Crystal record: Ta3MoS6 (R3)

Ta3MoS6 was modelled from Nb3MoO6 (R3; itself made from V3MoO6 by substitution) by replacing Nb by Ta, then replacing O by S.

How was it computed?
We optimised the atoms and lattice with plane-wave PBEsol in VASP, keeping the symmetry. For comparison we relaxed it with the machine-learned potential PET-OMAD-S.

Computing times, on virtual CPUs of a shared server
Method | k-points | One run
PBEsol (VASP) | 7×7×7 | 5.3 min on 2 CPUs
r2SCAN (VASP) | 7×7×7 | 5.9 min on 4 CPUs
PET-OMAD-S | n/a | under 1 s on 1 CPU
One run is the wall time to compute the 10-atom cell from scratch, at fixed geometry with those k-points, plus any analysis of its bands, orbitals and charges, which differs between methods.

The density of states is a broadened average over interpolated bands, and can be 20% or more from the value at the Fermi level itself. The formation energy's elemental references include the S8 molecule. A review of the runs doubts the density of states, as the average over energy may be far from the value at the Fermi level itself, and can even change the other way.

What does the calculation predict?
Method | Formation energy (eV/atom) | Volume per atom (Å³) | Bulk modulus (GPa) | Density of states at E_F (states/eV per atom)
PBEsol | −0.924 | 17.15 | n/a | 0.55
PET-OMAD-S | n/a | 16.99 | 146 | n/a

It has no band gap in PBEsol, and the states at the Fermi level are mainly Ta d and Mo d.

What is known of its stability?
At 0 K, PET-OMAD-S finds no imaginary vibration in a supercell of 80 atoms.

Where are the atoms?
The crystal is trigonal (R3). Its primitive cell in extended XYZ format, in Å:
10
Lattice="-6.1157 -1.6427 2.8453 -6.1157 3.2854 0 -6.1157 -1.6427 -2.8453" pbc="T T T"
S -10.691 1.607 -0.958
S -10.691 -1.633 -0.913
S -10.691 0.026 1.871
S -7.657 1.652 0.88
S -7.657 -0.065 -1.871
S -7.657 -1.588 0.991
Ta -12.249 0 0
Ta -15.268 0 0
Ta -6.102 0 0
Mo -3.074 0 0